Orthorhombic WSbO4 from first principles

WSbO4 was built from MoBiO4 (Pnc2) by replacing Mo by W, then replacing Bi by Sb.

Method
Structure relaxed by r2SCAN in our DFT code. Relaxed separately: the hybrid HSE06 (our DFT code), PBEsol (our DFT code) and the machine-learned potential PET-OMAD-S.

Computing times, on virtual CPUs of a shared Intel Xeon server
Method | k-points | One run
r2SCAN (our DFT code) | 5×6×5 | 3.5 min on 1 CPU
PBEsol (our DFT code) | 5×6×5 | 2.2 min on 1 CPU
OFR2 (VASP) | 5×6×5 | not given
r2SCAN (our DFT code, second run) | 5×6×5 | 2.7 min on 1 CPU
HSE06 (our DFT code) | 5×6×5 | 3.1 min on 6 CPUs
HSE12s (our DFT code) | 5×6×5 | 2.2 min on 8 CPUs
PET-OMAD-S | n/a | under 1 s on 1 CPU
One run is the wall time to compute the 12-atom cell from scratch, at fixed geometry with those k-points, plus any analysis of its bands, orbitals and charges, which differs between methods.

A machine-learned potential finds that this structure, once disturbed, distorts and gains at least 15 meV per atom. HSE06 tends to make a metal's bands too wide and its moments too large, so a GGA is often nearer to measurement. The density of states is a broadened average over interpolated bands, and can be 20% or more from the value at the Fermi level itself.

Structure
data_WSbO4
_symmetry_space_group_name_H-M 'Pnc2'
_symmetry_Int_Tables_number 30
_cell_length_a 6.298
_cell_length_b 5.276
_cell_length_c 5.493
_cell_angle_alpha 90
_cell_angle_beta 90
_cell_angle_gamma 90
loop_
_atom_site_label
_atom_site_fract_x
_atom_site_fract_y
_atom_site_fract_z
O1 0.2158 0.0995 0.3306
O2 0.566 0.25 0.1009
W1 0.5 0 0.3935
Sb1 0 0 0.0788

Properties
Property | r2SCAN | HSE06 | PBEsol | PET-OMAD-S
Formation energy (eV/atom) | −1.749 | −1.556 | −1.682 | n/a
Volume per atom (Å³) | 15.21 | 15.41 | 14.31 | 13.05
Density of states within 0.4 eV of E_F (states/eV per atom) | 0.29 | 0.24 | 0.34 | n/a

It has no band gap in r2SCAN. It has none in HSE06 or HSE12s either. In VASP, PBEsol gives a volume per atom of 14.01 Å³ (while in our DFT code it gives 14.31 Å³).

Stability
At 0 K, r2SCAN finds it unstable, with imaginary vibration at the zone centre (down to 92i cm⁻¹).